Computed properties of Ta4WVC6 (P3m1)

This crystal was derived from Ta4WTiC6 (P3m1; itself made from TaC by substitution) by replacing Ti by Zr, then replacing Zr by V.

PBE: plane-wave DFT (GPAW), gave the structure
PET-OMAD-S: machine-learned potential, relaxed for itself

Computing times, on virtual CPUs of a shared server
Method | k-points | One run
PBE (GPAW) | 12×12×2 | 1.9 min on 6 CPUs
PET-OMAD-S | n/a | under 1 s on 1 CPU
One run is the wall time to compute the 12-atom cell from scratch, at fixed geometry with those k-points, plus any analysis of its bands, orbitals and charges, which differs between methods.

The density of states is a broadened average over interpolated bands, and can be 20% or more from the value at the Fermi level itself. The formation energy's elemental references include diamond-cubic C.

The crystal is trigonal (P3m1). Its primitive cell in extended XYZ format, in Å:
12
Lattice="3.1317 0 0 -1.5659 2.7121 0 0 0 15.2145" pbc="T T T"
C 0 1.808 13.905
C 0 0 11.34
C 1.566 0.904 8.994
C 0 1.808 6.415
C 0 0 3.796
C 1.566 0.904 1.2
V 0 1.808 10.151
Ta 1.566 0.904 12.591
Ta 0 0 7.734
Ta 1.566 0.904 5.094
Ta 0 1.808 2.515
W 0 0 15.16

At 0 K, PET-OMAD-S finds it unstable, with imaginary vibration in a supercell of 48 atoms (down to 139i cm⁻¹).

Property | PBE | PET-OMAD-S
Formation energy (eV/atom) | −0.470 | −0.501
Volume per atom (Å³) | 10.77 | 10.47
Bulk modulus (GPa) | n/a | 311
Density of states within 0.4 eV of E_F (states/eV per atom) | 0.38 | n/a

It has no band gap in PBE, and the states at the Fermi level are mainly Ta d and V d.